Relaxed structures: HfTiMoSi6

In HfTiMoSi6, one Ti atom in 4 was replaced by Sc, Ag or Ta. All runs used one cell of 36 atoms, in which the atoms and the lattice relaxed.

HfTiMoSi6 (P2), relaxed in HISS:
{"group": "P2", "cell": {"a": 4.731, "b": 6.511, "c": 4.736, "beta": 119.36}, "sites": [["Hf", "1d", 0.5, 0.6657, 0.5], ["Mo", "1c", 0.5, 0.9991, 0], ["Si", "2e", 0.155, 0.6682, 0.8412], ["Si", "2e", 0.1586, 0.006, 0.3295], ["Si", "2e", 0.3105, 0.326, 0.1509], ["Ti", "1b", 0, 0.3347, 0.5]]}

Sc substituting for Ti in HfTiMoSi6 (P2), 1 in 4, relaxed in r2SCAN:
36
Lattice="-2.3997 6.594 -4.1748 2.3997 6.594 4.1748 7.1403 0 -4.1408" pbc="T T T"
Si 4.738 6.591 -6.957
Si 2.372 6.591 -5.517
Si 6.03 2.142 -4.826
Si 3.501 4.403 -4.82
Si 6.042 8.757 -4.755
Mo -0.015 6.573 -4.166
Mo 4.754 6.598 -4.16
Si 3.468 2.163 -3.543
Si 1.257 4.399 -3.5
Si 6.017 4.455 -3.496
Si 3.481 8.736 -3.473
Si 6.01 10.997 -3.479
Si 2.343 6.624 -2.776
Si 7.122 6.64 -2.765
Ti 1.187 2.207 -2.085
Sc 5.955 2.212 -2.062
Hf -1.189 4.382 -2.092
Hf 3.571 4.399 -2.071
Hf 8.339 4.399 -2.053
Ti 1.183 8.801 -2.073
Ti 5.955 8.807 -2.062
Hf 3.559 10.976 -2.066
Si 0.019 6.629 -1.366
Si 4.789 6.64 -1.359
Si 1.13 4.403 -0.661
Si 1.114 10.993 -0.657
Si 3.626 2.153 -0.591
Si 5.894 4.455 -0.628
Si 3.644 8.742 -0.622
Mo 2.385 6.584 0.008
Mo 7.156 6.598 0.036
Si 1.144 2.153 0.608
Si 1.126 8.742 0.639
Si 3.64 4.403 0.678
Si 4.751 6.629 1.383
Si 2.427 6.624 2.793

Sc substituting for Ti in HfTiMoSi6 (P2), 1 in 4, relaxed in PBEsol:
36
Lattice="-2.3874 6.5817 -4.148 2.3874 6.5817 4.148 7.1103 0 -4.1182" pbc="T T T"
Si 4.719 6.58 -6.908
Si 2.365 6.58 -5.491
Si 5.991 2.142 -4.802
Si 3.496 4.393 -4.796
Si 6.008 8.742 -4.738
Mo -0.013 6.562 -4.141
Mo 4.734 6.586 -4.137
Si 3.463 2.16 -3.514
Si 1.243 4.388 -3.474
Si 5.982 4.442 -3.47
Si 5.976 10.975 -3.455
Si 3.481 8.724 -3.449
Si 2.336 6.612 -2.757
Si 7.093 6.627 -2.745
Ti 1.18 2.202 -2.072
Sc 5.93 2.209 -2.052
Hf -1.183 4.375 -2.078
Hf 3.557 4.39 -2.059
Ti 1.181 8.784 -2.061
Ti 5.93 8.79 -2.052
Hf 3.545 10.957 -2.055
Hf 8.302 4.39 -2.044
Si 0.019 6.617 -1.364
Si 4.766 6.627 -1.359
Si 1.133 4.392 -0.662
Si 1.118 10.97 -0.659
Si 3.601 2.151 -0.602
Si 5.877 4.442 -0.633
Si 3.618 8.728 -0.627
Mo 2.374 6.572 0.007
Mo 7.125 6.586 0.033
Si 1.148 2.151 0.617
Si 1.131 8.728 0.642
Si 3.616 4.392 0.677
Si 4.73 6.617 1.379
Si 2.412 6.612 2.771

Sc substituting for Ti in HfTiMoSi6 (P2), 1 in 4, relaxed in HSE06:
36
Lattice="-2.3994 6.5764 -4.1694 2.3994 6.5764 4.1694 7.1326 0 -4.1316" pbc="T T T"
Si 4.731 6.574 -6.939
Si 2.369 6.574 -5.512
Si 6.025 2.131 -4.814
Si 3.495 4.394 -4.812
Si 6.032 8.73 -4.745
Mo -0.016 6.556 -4.16
Mo 4.748 6.581 -4.153
Si 3.467 2.154 -3.538
Si 1.252 4.389 -3.492
Si 6.01 4.447 -3.484
Si 3.474 8.708 -3.468
Si 6.004 10.97 -3.47
Si 2.338 6.609 -2.765
Si 7.114 6.626 -2.751
Ti 1.186 2.199 -2.08
Sc 5.949 2.206 -2.056
Hf -1.188 4.369 -2.089
Hf 3.566 4.388 -2.066
Ti 1.18 8.775 -2.07
Ti 5.949 8.783 -2.056
Hf 3.555 10.945 -2.062
Si 0.019 6.614 -1.368
Si 4.784 6.626 -1.362
Si 1.13 4.394 -0.66
Si 1.114 10.965 -0.658
Si 3.625 2.142 -0.588
Si 5.889 4.447 -0.628
Si 3.642 8.714 -0.616
Mo 2.383 6.569 0.009
Mo 7.151 6.581 0.041
Si 1.141 2.142 0.607
Si 1.124 8.714 0.635
Si 3.636 4.394 0.679
Si 4.747 6.614 1.386
Hf 1.2 4.388 2.085
Si 2.428 6.609 2.784

Sc substituting for Ti in HfTiMoSi6 (P2), 1 in 4, relaxed in HISS:
36
Lattice="-2.3902 6.5455 -4.1534 2.3902 6.5455 4.1534 7.0992 0 -4.1122" pbc="T T T"
Si 4.706 6.543 -6.912
Si 2.357 6.543 -5.486
Si 6.001 2.121 -4.791
Si 3.475 4.372 -4.791
Si 6.005 8.69 -4.72
Mo -0.018 6.524 -4.143
Mo 4.725 6.549 -4.134
Si 3.449 2.145 -3.525
Si 1.248 4.367 -3.478
Si 5.985 4.426 -3.469
Si 3.452 8.667 -3.454
Si 5.979 10.918 -3.454
Si 2.324 6.579 -2.754
Si 7.081 6.596 -2.739
Ti 1.182 2.187 -2.072
Hf -1.183 4.35 -2.081
Hf 3.549 4.369 -2.057
Ti 1.173 8.732 -2.061
Hf 3.538 10.895 -2.052
Sc 5.922 2.194 -2.046
Ti 5.922 8.739 -2.046
Si 0.02 6.583 -1.359
Si 4.763 6.596 -1.352
Si 1.122 4.373 -0.657
Si 1.106 10.913 -0.655
Si 3.611 2.133 -0.58
Si 5.859 4.426 -0.623
Si 3.628 8.675 -0.609
Mo 2.372 6.538 0.01
Mo 7.119 6.549 0.043
Si 1.134 2.133 0.601
Si 1.117 8.675 0.629
Si 3.623 4.373 0.677
Si 4.725 6.583 1.379
Hf 1.196 4.369 2.078
Si 2.42 6.579 2.775

Ag substituting for Ti in HfTiMoSi6 (P2), 1 in 4, relaxed in r2SCAN:
36
Lattice="-2.4044 6.6002 -4.1782 2.4044 6.6002 4.1782 7.1014 0 -4.1139" pbc="T T T"
Si 4.653 6.577 -6.958
Hf 5.895 4.383 -6.198
Si 2.393 6.577 -5.48
Si 5.947 2.135 -4.877
Si 3.505 4.381 -4.787
Si 6.076 8.757 -4.676
Mo -0.028 6.587 -4.162
Mo 4.714 6.61 -4.129
Si 3.374 2.157 -3.584
Si 1.24 4.402 -3.496
Si 5.991 4.529 -3.5
Si 5.945 10.981 -3.472
Si 3.503 8.735 -3.383
Si 2.342 6.62 -2.779
Si 7.11 6.654 -2.731
Ti 1.183 2.204 -2.065
Ti 1.166 8.804 -2.081
Hf 3.555 10.983 -2.062
Ag 5.927 2.256 -2.041
Hf 3.564 4.378 -2.047
Hf 8.29 4.378 -2.034
Ti 5.927 8.81 -2.041
Si 0.012 6.628 -1.354
Si 4.744 6.654 -1.351
Si 1.119 4.411 -0.669
Si 1.108 11.002 -0.65
Si 3.545 2.172 -0.556
Si 5.863 4.529 -0.581
Si 3.586 8.755 -0.612
Mo 2.376 6.559 0.016
Mo 7.14 6.61 0.048
Si 1.208 2.172 0.588
Si 1.166 8.755 0.644
Si 3.634 4.411 0.701
Si 4.741 6.628 1.386
Si 2.41 6.62 2.811

Ag substituting for Ti in HfTiMoSi6 (P2), 1 in 4, relaxed in PBEsol:
36
Lattice="-2.392 6.5898 -4.1505 2.392 6.5898 4.1505 7.0717 0 -4.0906" pbc="T T T"
Si 4.642 6.566 -6.907
Hf 5.872 4.375 -6.16
Si 2.377 6.566 -5.455
Si 5.913 2.139 -4.844
Si 3.497 4.373 -4.764
Si 6.039 8.745 -4.662
Mo -0.026 6.58 -4.136
Mo 4.694 6.601 -4.109
Si 3.373 2.155 -3.549
Si 1.227 4.394 -3.469
Si 5.955 4.512 -3.471
Si 3.499 8.728 -3.368
Si 5.915 10.963 -3.447
Si 2.335 6.61 -2.758
Si 7.078 6.643 -2.713
Ti 1.177 2.199 -2.051
Ti 1.163 8.789 -2.07
Hf 3.539 10.965 -2.051
Ag 5.902 2.242 -2.03
Hf 3.551 4.374 -2.037
Hf 8.253 4.374 -2.024
Ti 5.902 8.795 -2.03
Si 0.009 6.618 -1.355
Si 4.725 6.643 -1.348
Si 1.123 4.404 -0.669
Si 1.113 10.984 -0.652
Si 3.527 2.17 -0.568
Si 5.849 4.512 -0.59
Si 3.566 8.743 -0.615
Mo 2.366 6.553 0.015
Mo 7.11 6.601 0.048
Si 1.205 2.17 0.598
Si 1.166 8.743 0.645
Si 3.609 4.404 0.699
Si 4.723 6.618 1.385
Si 2.397 6.61 2.788

Ag substituting for Ti in HfTiMoSi6 (P2), 1 in 4, relaxed in HSE06:
36
Lattice="-2.403 6.5842 -4.1751 2.403 6.5842 4.1751 7.0909 0 -4.107" pbc="T T T"
Si 4.641 6.561 -6.943
Hf 5.885 4.368 -6.191
Si 2.39 6.561 -5.48
Si 5.937 2.129 -4.862
Si 3.5 4.371 -4.783
Si 6.053 8.733 -4.669
Mo -0.03 6.572 -4.158
Mo 4.705 6.59 -4.124
Si 3.382 2.149 -3.579
Si 1.236 4.393 -3.492
Si 5.984 4.525 -3.498
Si 5.935 10.955 -3.465
Si 3.498 8.714 -3.386
Si 2.337 6.606 -2.772
Si 7.099 6.641 -2.718
Ti 1.184 2.197 -2.06
Ti 1.16 8.782 -2.081
Hf 3.55 10.953 -2.057
Ag 5.919 2.258 -2.037
Hf 3.557 4.367 -2.041
Hf 8.281 4.367 -2.032
Ti 5.919 8.787 -2.037
Si 0.01 6.614 -1.357
Si 4.739 6.641 -1.355
Si 1.118 4.403 -0.672
Si 3.543 2.162 -0.552
Si 5.854 4.525 -0.575
Si 3.584 8.729 -0.604
Si 1.108 10.977 -0.649
Mo 2.373 6.542 0.017
Mo 7.133 6.59 0.051
Si 1.204 2.162 0.586
Si 1.163 8.729 0.638
Si 3.628 4.403 0.706
Si 4.737 6.614 1.391
Si 2.41 6.606 2.806

Ag substituting for Ti in HfTiMoSi6 (P2), 1 in 4, relaxed in HISS:
36
Lattice="-2.3938 6.5535 -4.1579 2.3938 6.5535 4.1579 7.0576 0 -4.0867" pbc="T T T"
Si 4.617 6.532 -6.912
Hf 5.856 4.348 -6.163
Si 2.379 6.532 -5.455
Si 5.91 2.119 -4.838
Si 3.479 4.351 -4.761
Si 6.025 8.694 -4.643
Mo -0.031 6.541 -4.14
Mo 4.684 6.556 -4.104
Si 3.365 2.141 -3.566
Si 1.232 4.372 -3.477
Si 5.96 4.506 -3.483
Si 3.479 8.673 -3.371
Si 5.91 10.905 -3.448
Si 2.324 6.577 -2.761
Si 7.066 6.61 -2.704
Ti 1.178 2.185 -2.051
Ti 1.154 8.739 -2.071
Ag 5.892 2.252 -2.026
Hf 3.538 4.348 -2.031
Hf 8.245 4.348 -2.02
Ti 5.892 8.745 -2.026
Hf 3.533 10.901 -2.046
Si 0.011 6.584 -1.347
Si 4.717 6.61 -1.347
Si 1.11 4.38 -0.669
Si 5.823 4.506 -0.568
Si 3.57 8.688 -0.598
Si 1.1 10.925 -0.645
Si 3.53 2.152 -0.544
Mo 2.363 6.51 0.018
Mo 7.099 6.556 0.053
Si 1.196 2.152 0.579
Si 1.155 8.688 0.633
Si 3.616 4.38 0.704
Si 4.715 6.584 1.383
Si 2.401 6.577 2.797

Ta substituting for Ti in HfTiMoSi6 (P2), 1 in 4, relaxed in r2SCAN:
36
Lattice="-2.3938 6.5651 -4.1657 2.3938 6.5651 4.1657 7.117 0 -4.1287" pbc="T T T"
Si 4.711 6.582 -6.952
Si 2.374 6.582 -5.49
Si 5.989 2.144 -4.787
Si 3.479 4.383 -4.801
Si 5.994 8.704 -4.766
Mo -0.016 6.558 -4.156
Mo 4.736 6.561 -4.132
Si 3.485 2.139 -3.51
Si 1.245 4.385 -3.492
Si 6.007 4.405 -3.501
Si 3.49 8.709 -3.489
Si 6 10.949 -3.475
Si 2.337 6.601 -2.78
Si 7.096 6.601 -2.759
Ti 1.184 2.204 -2.075
Ta 5.936 2.21 -2.055
Hf -1.197 4.368 -2.089
Hf 3.56 4.365 -2.064
Ti 1.177 8.769 -2.072
Ti 5.936 8.766 -2.055
Hf 3.559 10.933 -2.058
Hf 8.312 4.365 -2.047
Si 0.023 6.6 -1.37
Si 4.776 6.601 -1.351
Si 1.114 4.387 -0.657
Si 1.117 10.95 -0.655
Si 3.608 2.148 -0.609
Si 5.865 4.405 -0.609
Si 3.622 8.709 -0.617
Mo 2.378 6.556 0.009
Mo 7.137 6.561 0.022
Si 1.148 2.148 0.628
Si 1.134 8.709 0.635
Si 3.642 4.387 0.675
Si 4.732 6.6 1.388
Si 2.418 6.601 2.798

Ta substituting for Ti in HfTiMoSi6 (P2), 1 in 4, relaxed in PBEsol:
36
Lattice="-2.3822 6.5538 -4.1425 2.3822 6.5538 4.1425 7.0901 0 -4.1099" pbc="T T T"
Si 4.697 6.57 -6.911
Si 2.364 6.57 -5.467
Si 5.959 2.142 -4.773
Si 3.476 4.373 -4.782
Si 5.966 8.692 -4.748
Mo -0.014 6.546 -4.134
Mo 4.718 6.551 -4.112
Si 3.479 2.138 -3.488
Si 1.233 4.375 -3.469
Si 5.976 4.398 -3.481
Si 3.485 8.696 -3.464
Si 5.968 10.927 -3.454
Si 2.331 6.589 -2.76
Si 7.071 6.59 -2.742
Ti 1.181 2.199 -2.064
Hf -1.191 4.362 -2.077
Hf 3.548 4.358 -2.054
Ti 1.173 8.753 -2.062
Ta 5.913 2.206 -2.047
Hf 8.279 4.358 -2.039
Ti 5.913 8.751 -2.047
Hf 3.545 10.916 -2.049
Si 0.022 6.588 -1.368
Si 4.755 6.59 -1.352
Si 1.119 4.377 -0.658
Si 1.121 10.929 -0.657
Si 3.585 2.145 -0.615
Si 5.85 4.398 -0.612
Si 3.599 8.696 -0.622
Mo 2.368 6.545 0.008
Mo 7.108 6.551 0.019
Si 1.151 2.145 0.631
Si 1.137 8.696 0.639
Si 3.617 4.377 0.675
Si 4.714 6.588 1.384
Si 2.405 6.589 2.776

Ta substituting for Ti in HfTiMoSi6 (P2), 1 in 4, relaxed in HSE06:
36
Lattice="-2.3925 6.5495 -4.1606 2.3925 6.5495 4.1606 7.1097 0 -4.1217" pbc="T T T"
Si 4.705 6.567 -6.938
Si 2.371 6.567 -5.485
Si 5.981 2.135 -4.78
Si 3.474 4.375 -4.795
Si 5.986 8.679 -4.758
Mo -0.017 6.542 -4.151
Mo 4.731 6.546 -4.125
Si 3.483 2.129 -3.505
Si 1.243 4.378 -3.486
Si 6.002 4.4 -3.494
Si 3.487 8.684 -3.483
Si 5.994 10.925 -3.468
Si 2.333 6.588 -2.77
Si 7.088 6.588 -2.749
Ti 1.183 2.198 -2.071
Ta 5.93 2.205 -2.051
Hf -1.196 4.356 -2.087
Hf 3.556 4.354 -2.06
Ti 1.175 8.747 -2.07
Ti 5.93 8.744 -2.051
Hf 3.555 10.905 -2.054
Si 0.024 6.587 -1.373
Si 4.772 6.588 -1.353
Si 1.112 4.38 -0.657
Si 1.116 10.927 -0.656
Si 3.603 2.139 -0.606
Si 5.859 4.4 -0.608
Si 3.616 8.684 -0.613
Mo 2.376 6.539 0.01
Mo 7.13 6.546 0.023
Si 1.149 2.139 0.626
Si 1.135 8.684 0.633
Si 3.639 4.38 0.677
Si 4.728 6.587 1.393
Hf 1.195 4.354 2.079
Si 2.418 6.588 2.79

Ta substituting for Ti in HfTiMoSi6 (P2), 1 in 4, relaxed in HISS:
36
Lattice="-2.3829 6.5191 -4.1434 2.3829 6.5191 4.1434 7.0767 0 -4.1019" pbc="T T T"
Si 4.682 6.536 -6.909
Si 2.358 6.536 -5.459
Si 5.956 2.125 -4.757
Si 3.455 4.354 -4.772
Si 5.96 8.639 -4.733
Mo -0.018 6.511 -4.133
Mo 4.708 6.516 -4.106
Si 3.464 2.12 -3.491
Si 1.239 4.357 -3.47
Si 5.976 4.38 -3.479
Si 3.468 8.645 -3.467
Si 5.969 10.873 -3.452
Si 2.32 6.558 -2.759
Si 7.054 6.559 -2.737
Ti 1.177 2.186 -2.062
Hf -1.191 4.336 -2.079
Hf 3.54 4.335 -2.05
Ti 1.169 8.705 -2.06
Ta 5.903 2.193 -2.041
Ti 5.903 8.701 -2.041
Hf 3.538 10.855 -2.044
Si 0.024 6.557 -1.366
Si 4.752 6.559 -1.345
Si 1.104 4.358 -0.654
Si 1.108 10.876 -0.653
Si 3.588 2.13 -0.6
Si 5.83 4.38 -0.603
Si 3.602 8.645 -0.607
Mo 2.365 6.508 0.01
Mo 7.098 6.516 0.025
Si 1.142 2.13 0.62
Si 1.128 8.645 0.628
Si 3.626 4.358 0.675
Si 4.706 6.557 1.387
Hf 1.19 4.335 2.071
Si 2.41 6.558 2.78
